Relaxed structures: CSi3

Films of CSi3 with (11-20) faces were cut to different thicknesses. Each has the bulk's composition, and bare surfaces. The in-plane lattice was held at the bulk's, and all atoms relaxed.

The (11-20) surface of CSi3 (P3m1), 5.1 Å film, relaxed in r2SCAN (VASP):
24
Lattice="11.687 0 0 0 5.9146 0 0 0 16.3838" pbc="T T F"
Si 0.998 2.609 5.91
Si 6.581 3.304 6.226
Si 7.877 1.366 6.616
C 9.625 1.197 6.748
Si 1.909 4.505 6.83
Si 4.264 4.725 6.836
Si 10.581 2.755 6.951
C 5.12 3.129 7.386
C 4.879 0.018 8.192
Si 0.828 0.088 8.192
Si 10.183 0.084 8.192
Si 4.152 1.758 8.192
Si 1.826 2.191 8.192
Si 7.916 3.768 8.192
C 9.773 4.074 8.192
Si 6.774 5.898 8.192
C 5.12 3.129 8.997
Si 10.581 2.755 9.433
Si 4.264 4.725 9.548
C 9.625 1.197 9.636
Si 1.909 4.505 9.554
Si 7.877 1.366 9.768
Si 6.581 3.304 10.157
Si 0.998 2.609 10.474

The (11-20) surface of CSi3 (P3m1), 5.1 Å film, relaxed in PBEsol (VASP):
24
Lattice="11.7522 0 0 0 5.8588 0 0 0 16.3838" pbc="T T F"
Si 1.012 2.534 5.911
Si 6.612 3.327 6.215
Si 7.904 1.372 6.636
C 9.664 1.181 6.734
Si 1.905 4.466 6.822
Si 4.282 4.684 6.83
Si 10.653 2.717 6.954
C 5.173 3.105 7.401
C 4.907 0.013 8.192
Si 0.81 0.117 8.192
Si 10.215 0.092 8.192
Si 4.181 1.738 8.192
Si 1.865 2.204 8.192
Si 7.99 3.675 8.192
C 9.844 4.031 8.192
Si 6.806 5.802 8.192
C 5.173 3.105 8.983
Si 10.653 2.717 9.43
C 9.664 1.181 9.65
Si 1.905 4.466 9.562
Si 4.282 4.684 9.553
Si 7.904 1.372 9.748
Si 6.612 3.327 10.169
Si 1.012 2.534 10.473

The (11-20) surface of CSi3 (P3m1), 6.8 Å film, relaxed in r2SCAN (VASP):
32
Lattice="11.687 0 0 0 5.9146 0 0 0 18.0756" pbc="T T F"
Si 0.91 2.688 5.698
Si 6.592 3.181 5.825
Si 1.888 4.497 6.738
Si 7.86 1.468 6.791
C 5.058 2.998 6.862
C 9.639 1.286 6.984
Si 10.589 2.836 6.955
Si 4.162 4.558 7.053
Si 1.941 2.211 7.893
Si 7.843 3.778 7.916
Si 4.341 1.879 8.141
C 9.751 4.06 8.137
Si 0.954 0.079 8.221
Si 10.265 0.072 8.232
C 4.897 5.864 8.216
Si 6.803 5.862 8.209
Si 10.265 3.029 9.844
C 9.751 1.103 9.938
C 4.897 2.907 9.859
Si 6.803 2.904 9.866
Si 0.954 3.036 9.854
Si 4.341 4.837 9.935
Si 7.843 0.821 10.159
Si 1.941 5.168 10.182
Si 4.162 1.6 11.023
C 9.639 4.243 11.092
Si 10.589 5.793 11.121
C 5.058 0.041 11.214
Si 1.888 1.54 11.338
Si 7.86 4.426 11.284
Si 6.592 0.224 12.251
Si 0.91 5.645 12.377

The (11-20) surface of CSi3 (P3m1), 6.8 Å film, relaxed in PBEsol (VASP):
32
Lattice="11.7522 0 0 0 5.8588 0 0 0 18.0756" pbc="T T F"
Si 0.93 2.608 5.708
Si 6.595 3.192 5.802
Si 1.883 4.458 6.734
Si 7.892 1.479 6.786
C 5.092 2.951 6.865
C 9.681 1.277 6.978
Si 10.678 2.804 6.986
Si 4.173 4.504 7.059
Si 1.993 2.213 7.916
Si 7.9 3.727 7.918
C 9.803 4.031 8.148
Si 0.94 0.101 8.228
Si 10.303 0.078 8.244
Si 4.388 1.848 8.169
C 4.93 5.796 8.225
Si 6.837 5.803 8.206
Si 0.94 3.031 9.847
Si 10.303 3.008 9.831
C 9.803 1.101 9.927
C 4.93 2.867 9.85
Si 6.837 2.874 9.87
Si 4.388 4.778 9.906
Si 7.9 0.797 10.158
Si 1.993 5.142 10.159
Si 4.173 1.575 11.017
C 9.681 4.207 11.098
Si 10.678 5.733 11.09
C 5.092 0.021 11.21
Si 1.883 1.529 11.342
Si 7.892 4.408 11.289
Si 6.595 0.263 12.274
Si 0.93 5.537 12.368

The (11-20) surface of CSi3 (P3m1), 8.5 Å film, relaxed in r2SCAN (VASP):
40
Lattice="11.687 0 0 0 5.9146 0 0 0 19.7675" pbc="T T F"
Si 0.91 2.638 5.717
Si 6.191 3.319 5.732
Si 2.005 4.446 6.614
Si 7.872 1.722 6.814
Si 4.334 4.587 6.84
C 4.978 2.867 6.942
C 9.629 1.32 7.003
Si 10.619 2.843 7.027
Si 1.961 2.134 7.936
Si 0.965 0.038 7.996
Si 7.881 3.818 7.993
Si 6.791 5.886 7.985
Si 10.295 0.083 8.242
Si 4.343 1.824 8.269
C 9.788 4.075 8.269
C 4.91 5.81 8.285
Si 7.849 0.863 9.884
C 9.769 1.007 9.884
C 4.835 2.815 9.884
Si 6.766 2.936 9.884
Si 0.979 2.966 9.884
Si 10.31 3.015 9.884
Si 4.34 4.817 9.884
Si 1.948 5.051 9.884
Si 10.295 0.083 11.525
Si 4.343 1.824 11.498
C 9.788 4.075 11.499
C 4.91 5.81 11.483
Si 0.965 0.038 11.771
Si 1.961 2.134 11.832
Si 7.881 3.818 11.775
Si 6.791 5.886 11.782
Si 10.619 2.843 12.741
C 9.629 1.32 12.764
C 4.978 2.867 12.826
Si 4.334 4.587 12.927
Si 7.872 1.722 12.954
Si 2.005 4.446 13.154
Si 6.191 3.319 14.035
Si 0.91 2.638 14.05

The (11-20) surface of CSi3 (P3m1), 8.5 Å film, relaxed in PBEsol (VASP):
40
Lattice="11.7522 0 0 0 5.8588 0 0 0 19.7675" pbc="T T F"
Si 0.913 2.538 5.742
Si 6.336 3.363 5.784
Si 1.987 4.388 6.638
Si 7.89 1.683 6.779
C 5.061 2.85 6.945
Si 4.313 4.527 6.899
C 9.657 1.298 6.988
Si 10.692 2.796 7.061
Si 0.947 0.075 7.996
Si 2.024 2.156 7.962
Si 7.93 3.769 7.997
Si 6.814 5.819 7.98
Si 10.325 0.09 8.247
Si 4.395 1.807 8.271
C 9.834 4.038 8.277
C 4.933 5.752 8.295
Si 7.881 0.847 9.884
C 9.799 1.009 9.884
C 4.867 2.796 9.884
Si 0.956 2.942 9.884
Si 6.794 2.918 9.884
Si 10.338 2.976 9.884
Si 4.356 4.758 9.884
Si 1.955 5.031 9.884
Si 10.325 0.09 11.521
Si 4.395 1.807 11.497
C 9.834 4.038 11.491
C 4.933 5.752 11.473
Si 0.947 0.075 11.771
Si 2.024 2.156 11.806
Si 7.93 3.769 11.77
Si 6.814 5.819 11.787
Si 10.692 2.796 12.706
C 9.657 1.298 12.78
C 5.061 2.85 12.822
Si 4.313 4.527 12.869
Si 7.89 1.683 12.988
Si 1.987 4.388 13.13
Si 0.913 2.538 14.025
Si 6.336 3.363 13.983
